Relaxed structures: Ga5AlN6

A uniaxial stress strained Ga5AlN6 along [11-20]. Positive strain is tensile. Indices refer to the conventional cell of the ordered crystal (P31m). On the hexagonal axes of the simpler crystal in which Al and Ga aren't told apart, [11-20] is of the type <10-10>. The atoms and the rest of the lattice relaxed, so that the only stress is the imposed one.

Ga5AlN6 (P31m), -2% uniaxial strain along [11-20], relaxed in PBE (VASP):
{"group": "Cm", "cell": {"a": 5.436, "b": 9.671, "c": 5.226, "beta": 90.01}, "sites": [["Al", "2a", 0.0005, 0, 0.5008], ["Ga", "2a", 0.1683, 0.5, 0.9999], ["Ga", "4b", 0.0008, 0.3333, 0.5005], ["Ga", "4b", 0.1647, 0.1655, 0.9999], ["N", "2a", 0.0027, 0, 0.1362], ["N", "2a", 0.1729, 0.5, 0.6221], ["N", "4b", 0.0028, 0.3333, 0.1231], ["N", "4b", 0.1595, 0.1622, 0.6219]]}

Ga5AlN6 (P31m), -1% uniaxial strain along [11-20], relaxed in PBE (VASP):
{"group": "Cm", "cell": {"a": 5.491, "b": 9.638, "c": 5.219, "beta": 90.0}, "sites": [["Al", "2a", 0.0002, 0, 0.5011], ["Ga", "2a", 0.1686, 0.5, 0.0003], ["Ga", "4b", 0.0004, 0.3333, 0.501], ["Ga", "4b", 0.1651, 0.1655, 0.0003], ["N", "2a", 0.0013, 0, 0.1358], ["N", "2a", 0.1743, 0.5, 0.6217], ["N", "4b", 0.0013, 0.3333, 0.1227], ["N", "4b", 0.1609, 0.1622, 0.6216]]}

Ga5AlN6 (P31m), +1% uniaxial strain along [11-20], relaxed in PBE (VASP):
{"group": "Cm", "cell": {"a": 5.602, "b": 9.579, "c": 5.203, "beta": 90.0}, "sites": [["Al", "2a", 0.0002, 0, 0.5018], ["Ga", "2a", 0.3307, 0, 0.0011], ["Ga", "4b", 0.0003, 0.3334, 0.5018], ["Ga", "4b", 0.3341, 0.3345, 0.0011], ["N", "2a", 0.0012, 0, 0.1349], ["N", "2a", 0.3232, 0, 0.6208], ["N", "4b", 0.0012, 0.3334, 0.122], ["N", "4b", 0.3366, 0.3378, 0.6208]]}

Ga5AlN6 (P31m), +2% uniaxial strain along [11-20], relaxed in PBE (VASP):
{"group": "Cm", "cell": {"a": 5.658, "b": 9.553, "c": 5.194, "beta": 90.01}, "sites": [["Al", "2a", 0.0004, 0, 0.5021], ["Ga", "2a", 0.3304, 0, 0.0015], ["Ga", "4b", 0.0006, 0.3334, 0.5022], ["Ga", "4b", 0.3338, 0.3345, 0.0016], ["N", "2a", 0.0023, 0, 0.1345], ["N", "2a", 0.3221, 0, 0.6203], ["N", "4b", 0.0024, 0.3334, 0.1216], ["N", "4b", 0.3356, 0.3379, 0.6205]]}

Ga5AlN6 (P31m), +2% uniaxial strain along [11-20], other dimensions held, relaxed in PBE (VASP):
{"group": "Cm", "cell": {"a": 5.658, "b": 9.607, "c": 5.211, "beta": 90.0}, "sites": [["Al", "2a", 0.0003, 0, 0.502], ["Ga", "2a", 0.3306, 0, 0.0015], ["Ga", "4b", 0.0005, 0.3334, 0.5021], ["Ga", "4b", 0.334, 0.3345, 0.0015], ["N", "2a", 0.0017, 0, 0.1345], ["N", "2a", 0.3226, 0, 0.6204], ["N", "4b", 0.0018, 0.3334, 0.1216], ["N", "4b", 0.3361, 0.3379, 0.6205]]}
